Crystal record: CaGa2O4 (P21)

CaGa2O4 was built from SrAl2O4 (P21) by replacing Al by Ga, then replacing Sr by Ca.

How was it computed?
We optimised the atoms and lattice with plane-wave r2SCAN in our DFT code, keeping the symmetry. For comparison we relaxed it with the hybrid HSE06 (our DFT code) and PBEsol (our DFT code).

Computing times, on virtual CPUs of a shared AMD EPYC server
Method | k-points | One run
r2SCAN (our DFT code) | 4×2×3 | 2.4 min on 1 CPU
PBEsol (our DFT code) | 4×2×3 | 82 s on 1 CPU
r2SCAN+D4 (our DFT code) | 4×2×3 | 58 s on 1 CPU
DD-r2SCANH (VASP) | 2×1×2 | not given
HSE06 (our DFT code) | 3×2×2 | 91 s on 2 CPUs
One run is the wall time to compute the 28-atom cell from scratch, at fixed geometry with those k-points, plus any analysis of its bands, orbitals and charges, which differs between methods. One run of DD-r2SCANH (VASP) leaves out the run for its permittivity. Semilocal runs correct the energies, forces and stresses of HSE06 (our DFT code) for a coarse k-mesh, and a single run's time leaves them out.

The HSE06 k-mesh is coarse, which can put its gap about 0.05 eV off.

Where are the atoms?
Monoclinic, P21 (No. 4), with a = 5.251 Å, b = 8.806 Å, c = 8.193 Å, β = 95.1°
O 2a (0.940, 0.196, 0.138), 2a (0.113, 0.346, 0.804), 2a (0.071, 0.011, 0.740), 2a (0.083, 0.754, 0.521), 2a (0.361, 0.005, 0.363), 2a (0.395, 0.083, 0.016), 2a (0.400, 0.667, 0.274), 2a (0.431, 0.336, 0.262)
Ga 2a (0.193, 0.825, 0.326), 2a (0.782, 0.322, 0.276), 2a (0.276, 0.150, 0.207), 2a (0.291, 0.166, 0.813)
Ca 2a (0.207, 0.502, 0.037), 2a (0.255, 0.496, 0.471)

What does the calculation predict?
Property | Method and value
Band gap (eV) | r2SCAN gives 3.69, HSE06 gives 4.80, PBEsol gives 3.01
Formation energy (eV/atom) | r2SCAN gives −2.445, HSE06 gives −2.314, PBEsol gives −2.279
Volume per atom (Å³) | r2SCAN gives 13.48, HSE06 gives 13.78, PBEsol gives 13.42
Mean static permittivity | r2SCAN gives 9.9, PBEsol gives 10.7

In r2SCAN the gap is direct; the valence edge is mainly O p; the conduction edge is mainly Ca s, O s and Ga s. The hybrid DD-r2SCANH in the program VASP disagrees on the band gap, giving 6.38 eV.

What is known of its stability?
At 0 K, r2SCAN finds no imaginary vibration at the zone centre.